Crystal record: NaLi3PbO4 (P-1)

This crystal was derived from KLi3PbO4 (P-1) by replacing K by Na.

Method
The geometry is from r2SCAN (our DFT code, 500 eV cutoff) under symmetry constraints. Single-point runs followed with the hybrid HSE06@PBE (GPAW). Values from PBEsol (our DFT code) follow a separate relaxation.

Computing times, on virtual CPUs of a shared Intel Xeon (Granite Rapids) server
Method | k-points | One run
r2SCAN (our DFT code) | 4×4×4 | 2.2 min on 1 CPU
PBEsol (our DFT code) | 4×4×4 | 2.3 min on 1 CPU
HSE06@PBE (GPAW) | 2×2×2 | not given
One run is the wall time to compute the 18-atom cell from scratch, at fixed geometry with those k-points, plus any analysis of its bands, orbitals and charges, which differs between methods.

The cell's proportions changed by 24% as it relaxed. Spin-orbit coupling is left out of the properties listed below, though the crystal holds Pb.

Properties
Property | Method and value
Band gap (eV) | r2SCAN gives 1.93, HSE06@PBE gives 2.79, PBEsol gives 1.50
Formation energy (eV/atom) | r2SCAN gives −1.671, PBEsol gives −1.561
Volume per atom (Å³) | r2SCAN gives 11.06, PBEsol gives 11.09
Mean static permittivity | r2SCAN gives 14.1, PBEsol gives 15.1

In r2SCAN the gap is indirect; the valence edge is mainly O p.

Stability
At 0 K, r2SCAN finds no imaginary vibration at the zone centre.

Structure
The crystal is triclinic (P-1). Its primitive cell in POSCAR format:
NaLi3PbO4
1.0
6.2478 0.1362 0.1081
0.3363 5.5359 -0.3801
2.4153 1.4968 5.7045
Li O Na Pb
6 8 2 2
Direct
0.9083 0.9017 0.9088
0.0917 0.0983 0.0912
0.3151 0.528 0.1721
0.9273 0.8178 0.4352
0.0727 0.1822 0.5648
0.6849 0.472 0.8279
0.6248 0.6662 0.5574
0.1134 0.8305 0.6053
0.8866 0.1695 0.3947
0.3818 0.2842 0.9638
0.6182 0.7158 0.0362
0.9371 0.275 0.8894
0.0629 0.725 0.1106
0.3752 0.3338 0.4426
0.4537 0.9929 0.2748
0.5463 0.0071 0.7252
0.2521 0.5215 0.7421
0.7479 0.4785 0.2579